Relaxed structures: Ge4S3Te

In Ge4S3Te, every Ge atom was replaced by Cd, Sn or Pb. Each began in the structure of Ge4S3Te, and the atoms and the lattice relaxed within its symmetry.

Ge4S3Te (C2/m), unstable to distortion according to a learned potential, relaxed in PBEsol (VASP):
{"group": "C2/m", "cell": {"a": 12.89, "b": 3.885, "c": 6.686, "beta": 99.55}, "sites": [["Ge", "4i", 0.126, 0.5, 0.8922], ["Ge", "4i", 0.1376, 0, 0.3653], ["S", "2a", 0, 0, 0], ["S", "4i", 0.2402, 0, 0.7476], ["Te", "2d", 0, 0.5, 0.5]]}

Cd4S3Te (C2/m), unstable to distortion according to a learned potential, relaxed in PBEsol (VASP):
{"group": "C2/m", "cell": {"a": 13.107, "b": 3.895, "c": 6.898, "beta": 100.38}, "sites": [["Cd", "4i", 0.1245, 0.5, 0.8963], ["Cd", "4i", 0.1376, 0, 0.3531], ["S", "2a", 0, 0, 0], ["S", "4i", 0.2494, 0, 0.7589], ["Te", "2d", 0, 0.5, 0.5]]}

Sn4S3Te (C2/m), unstable to distortion according to a learned potential, relaxed in PBEsol (VASP):
{"group": "C2/m", "cell": {"a": 13.875, "b": 4.161, "c": 7.113, "beta": 99.13}, "sites": [["S", "2a", 0, 0, 0], ["S", "4i", 0.2369, 0, 0.7435], ["Sn", "4i", 0.1253, 0.5, 0.8929], ["Sn", "4i", 0.1381, 0, 0.3633], ["Te", "2d", 0, 0.5, 0.5]]}

Pb4S3Te (C2/m), relaxed in r2SCAN (VASP):
{"group": "C2/m", "cell": {"a": 14.352, "b": 4.322, "c": 7.467, "beta": 99.78}, "sites": [["Pb", "4i", 0.1258, 0.5, 0.8915], ["Pb", "4i", 0.1368, 0, 0.364], ["S", "2a", 0, 0, 0], ["S", "4i", 0.241, 0, 0.7478], ["Te", "2d", 0, 0.5, 0.5]]}

Pb4S3Te (C2/m), relaxed in PBEsol (VASP):
{"group": "C2/m", "cell": {"a": 14.17, "b": 4.267, "c": 7.367, "beta": 99.79}, "sites": [["Pb", "4i", 0.1261, 0.5, 0.8926], ["Pb", "4i", 0.1369, 0, 0.3628], ["S", "2a", 0, 0, 0], ["S", "4i", 0.24, 0, 0.7475], ["Te", "2d", 0, 0.5, 0.5]]}

Sn4S3Te (C2/m), held on the lattice of Ge4S3Te, relaxed in r2SCAN (VASP):
{"group": "C2/m", "cell": {"a": 13.166, "b": 3.92, "c": 6.737, "beta": 98.53}, "sites": [["S", "2a", 0, 0, 0], ["S", "4i", 0.2321, 0, 0.7385], ["Sn", "4i", 0.1263, 0.5, 0.8973], ["Sn", "4i", 0.138, 0, 0.356], ["Te", "2d", 0, 0.5, 0.5]]}

Sn4S3Te (C2/m), held on the lattice of Ge4S3Te, relaxed in PBEsol (VASP):
{"group": "C2/m", "cell": {"a": 12.892, "b": 3.885, "c": 6.686, "beta": 99.59}, "sites": [["S", "2a", 0, 0, 0], ["S", "4i", 0.2315, 0, 0.7414], ["Sn", "4i", 0.1271, 0.5, 0.9009], ["Sn", "4i", 0.1386, 0, 0.3545], ["Te", "2d", 0, 0.5, 0.5]]}
